Crystal record: BeTiNi2 (P4/mmm)

The starting structure is that of BeCo (Pm-3m), with half of the Be replaced by Ti and Co replaced by Ni in one ordered arrangement.

Structure relaxed by PBEsol in the program VASP. Relaxed separately: the machine-learned potential PET-OMat-S.

Computing times, on virtual CPUs of a shared server
Method | k-points | One run
PBEsol (VASP) | 15×15×6 | 68 s on 1 CPU
TPSS (VASP) | 15×15×6 | 8.3 min on 1 CPU
PET-OMat-S | n/a | under 1 s on 1 CPU
One run is the wall time to compute the 4-atom cell from scratch, at fixed geometry with those k-points, plus any analysis of its bands, orbitals and charges, which differs between methods.

The density of states is a broadened average over interpolated bands, and can be 20% or more from the value at the Fermi level itself. The properties listed below are for a state with no moment on Ni.

data_BeTiNi2
_symmetry_space_group_name_H-M 'P4/mmm'
_symmetry_Int_Tables_number 123
_cell_length_a 2.597
_cell_length_b 2.597
_cell_length_c 6.334
_cell_angle_alpha 90
_cell_angle_beta 90
_cell_angle_gamma 90
loop_
_atom_site_label
_atom_site_fract_x
_atom_site_fract_y
_atom_site_fract_z
Be1 0 0 0
Ti1 0 0 0.5
Ni1 0.5 0.5 0.2068

Property | Method and value
Formation energy (eV/atom) | PBEsol gives −0.417, PET-OMat-S gives −0.405
Bulk modulus (GPa) | PBEsol gives 183, PET-OMat-S gives 163
Density of states within 0.4 eV of E_F (states/eV per atom) | PBEsol gives 0.69
Shear modulus (GPa) | PBEsol gives 79, PET-OMat-S gives 71

At 0 K, PBEsol finds no imaginary vibration at the zone centre.